Magnetic moments of Gd12Fe2In3 (I4/mmm)

The starting structure is that of Ho12Fe2In3 (I4/mmm), with Ho replaced by Gd.

VASP relaxed the atoms and the lattice in PBE+U, with PBE PAW potentials (Fe_pv, In_d, Gd), a 520 eV cutoff, Gaussian smearing of 0.1 eV, U = 6 eV on Gd f and 4×4×4 k-points along the computed cell's own vectors. The spins are collinear and spin–orbit coupling is left out, so no moment has an orbital part. An atom's moment is the part within a sphere round it, so the atoms' moments needn't add up to the cell's. In a test, such moments on V to Ni lay typically 0.2 to 0.4 μB from measured ordered moments.

Computing times, on virtual CPUs of a shared server
Method | k-points | Work | Runs | Total CPU time
PBE+U (VASP) | 4×4×4 | 1 cell of 17 atoms, relaxed | 5 | 98 h
A total includes any relaxation, mostly from another method's geometry, and further runs for band edges, spin states, other properties or references, whose cells and meshes can differ.

The PBE+U formation energy is against the pure elements, each relaxed by the same method, and has no fitted corrections. In a test on known compounds, such values lay typically 0.05 eV per atom from measured enthalpies, and over 0.18 in one case of ten. It doesn't show whether the crystal is stable against other compounds.

The crystal is tetragonal (I4/mmm). Its 17-atom cell in POSCAR format:
Gd12Fe2In3
1.0
-4.849 4.849 5.1596
4.849 -4.849 5.1596
4.849 4.849 -5.1596
Fe In Gd
2 3 12
Direct
0.3905 0.3905 0
0.6095 0.6095 0
0.5 0 0.5
0 0.5 0.5
0 0 0
0.462 0.2125 0.2495
0.538 0.7875 0.7505
0.9629 0.2125 0.7505
0.2125 0.9629 0.7505
0.0371 0.7875 0.2495
0.7875 0.0371 0.2495
0.2125 0.462 0.2495
0.7875 0.538 0.7505
0.2999 0.2999 0.5999
0.7001 0.7001 0.4001
0.2999 0.7001 0
0.7001 0.2999 0

Spin moments in μB, in the same order of atoms:
PBE+U: −1.94 −1.94 −0.06 −0.06 −0.07 7.07 7.07 7.07 7.07 7.07 7.07 7.07 7.07 7.08 7.08 7.08 7.08

Property | Method and value
Net spin moment of the 17-atom cell | PBE+U gives 87.55 μB
Formation energy | PBE+U gives −0.188 eV/atom
Volume | PBE+U gives 28.55 Å³ per atom

In PBE+U the state given has antiparallel spins that don't cancel, and no gap or one of under 0.1 eV. Its spins started with sizes of 3 μB on Fe and 7 μB on Gd. The crystal was first relaxed from a start with the spin of Gd opposed to those of the 3d metals, and one other pattern of signs was then tried at that geometry. That ended with much the same moments as the first. An order that wasn't tried may lie lower. The relaxation kept the symmetry of the atoms and their starting spins. Any distortions of under 0.02 Å were then averaged out.